Relaxed structures: Al3GaNPAs2

In Al3GaNPAs2, every Al atom was replaced by B or In. Each began in the structure of Al3GaNPAs2, and the atoms and the lattice relaxed within its symmetry.

Al3GaNPAs2 (Cm), relaxed in LAK (VASP):
{"group": "Cm", "cell": {"a": 7.577, "b": 7.553, "c": 6.508, "beta": 125.45}, "sites": [["Al", "2a", 0.3904, 0, 0.2105], ["Al", "4b", 0.3913, 0.2133, 0.7845], ["As", "4b", 0.0013, 0.2552, 0.5022], ["Ga", "2a", 0.3352, 0.5, 0.2274], ["N", "2a", 0.4899, 0, 0.9934], ["P", "2a", 0.4991, 0.5, 0.9953]]}

GaB3NPAs2 (Cm), relaxed in PBEsol (VASP):
{"group": "Cm", "cell": {"a": 6.643, "b": 6.595, "c": 5.604, "beta": 125.05}, "sites": [["As", "4b", 0.0136, 0.2747, 0.5211], ["B", "2a", 0.3912, 0, 0.2078], ["B", "4b", 0.388, 0.2071, 0.7833], ["Ga", "2a", 0.3234, 0.5, 0.2188], ["N", "2a", 0.4577, 0, 0.9754], ["P", "2a", 0.0246, 0, 0.9892]]}

GaB3NPAs2 (Cm), relaxed in LAK (VASP):
{"group": "Cm", "cell": {"a": 6.712, "b": 6.673, "c": 5.686, "beta": 124.92}, "sites": [["As", "4b", 0.0129, 0.2735, 0.5204], ["B", "2a", 0.3898, 0, 0.2103], ["B", "4b", 0.3872, 0.2102, 0.7808], ["Ga", "2a", 0.3248, 0.5, 0.2184], ["N", "2a", 0.4602, 0, 0.9779], ["P", "2a", 0.025, 0, 0.991]]}

In3GaNPAs2 (Cm), relaxed in r2SCAN (VASP):
{"group": "Cm", "cell": {"a": 7.982, "b": 8.068, "c": 6.849, "beta": 124.97}, "sites": [["As", "4b", 0.4944, 0.2343, 0.4871], ["Ga", "2a", 0.3896, 0, 0.2151], ["In", "2a", 0.3356, 0.5, 0.2302], ["In", "4b", 0.3867, 0.2225, 0.7798], ["N", "2a", 0.4923, 0, 0.0115], ["P", "2a", 0.0203, 0, 0.0096]]}

In3GaNPAs2 (Cm), relaxed in PBEsol (VASP):
{"group": "Cm", "cell": {"a": 7.958, "b": 8.043, "c": 6.83, "beta": 125.04}, "sites": [["As", "4b", 0.4939, 0.2339, 0.4871], ["Ga", "2a", 0.39, 0, 0.2136], ["In", "2a", 0.3356, 0.5, 0.2301], ["In", "4b", 0.3867, 0.2224, 0.7804], ["N", "2a", 0.4926, 0, 0.0111], ["P", "2a", 0.0206, 0, 0.0104]]}
